Cubic YZrZn2 from first principles

The starting structure is a calculated one from the Alexandria database (agm002193145).

Method
We optimised the atoms and lattice with plane-wave r2SCAN in our DFT code, keeping the symmetry. For comparison we relaxed it with the hybrid HSE06 (our DFT code).

Computing times, on virtual CPUs of a shared AMD EPYC server
Method | k-points | One run
r2SCAN (our DFT code) | 9×9×9 | 21 s on 1 CPU
r2SCAN+D3(BJ)-ATM (our DFT code) | 9×9×9 | 14 s on 1 CPU
TM (VASP) | 9×9×9 | not given
HSE06 (our DFT code) | 7×7×7 | 36 s on 2 CPUs
HISS (our DFT code) | 7×7×7 | 42 s on 2 CPUs
One run is the wall time to compute the 4-atom cell from scratch, at fixed geometry with those k-points, plus any analysis of its bands, orbitals and charges, which differs between methods.

The plasma energy is the unscreened one, from the bands' slopes on the Fermi surface, which was sampled on a fine grid of its own, and not on the k-mesh. It is not the plasmon's energy, which is shifted by transitions between bands. Among metals that have been measured, Drude fits to optical data mostly come within 10% of such values for simple and noble metals. They are up to about 40% lower for transition metals and their compounds, and lower still for strongly correlated ones. The resistivity is only the part that phonons cause in a perfect, ordered crystal, by the Boltzmann equation with harmonic phonons and no thermal expansion. ABINIT's is scaled to our DFT code's PBEsol plasma energy. In tests, half of 74 compounds measured 1.1 to 2 times r2SCAN's value, or 1.2 to 2.1 times PBEsol's, in part from their defects. A quarter measured more, carbides often several times as much, and a few about a third less than was computed. With a mean free path under about 3 nm a real metal's resistivity begins to saturate. That is left out, and may be why PBEsol puts titanium's and vanadium's about 25% high. Vanadium's is 60% high in r2SCAN, which makes its coupling too strong. HSE06 tends to make a metal's bands too wide and its moments too large, so a GGA is often nearer to measurement.

Properties
Property | r2SCAN | HSE06
Formation energy (eV/atom) | −0.278 | −0.258
Volume per atom (Å³) | 20.35 | 20.59
Resistivity from phonons at 300 K (mean over directions), in μΩ cm | 62.5 | n/a
Drude plasma energy (mean over directions), in eV | 3.21 | n/a

It has no band gap in r2SCAN, and the states at the Fermi level are mainly Zr d and Y d. It has none in HSE06 or HISS either.

Stability
At 0 K, r2SCAN finds no imaginary vibration in a supercell of 108 atoms.

Structure
Cubic, Fm-3m (No. 225), with a = 6.880 Å
Zn 8c (1/4, 1/4, 1/4)
Y 4a (0, 0, 0)
Zr 4b (0, 0, 1/2)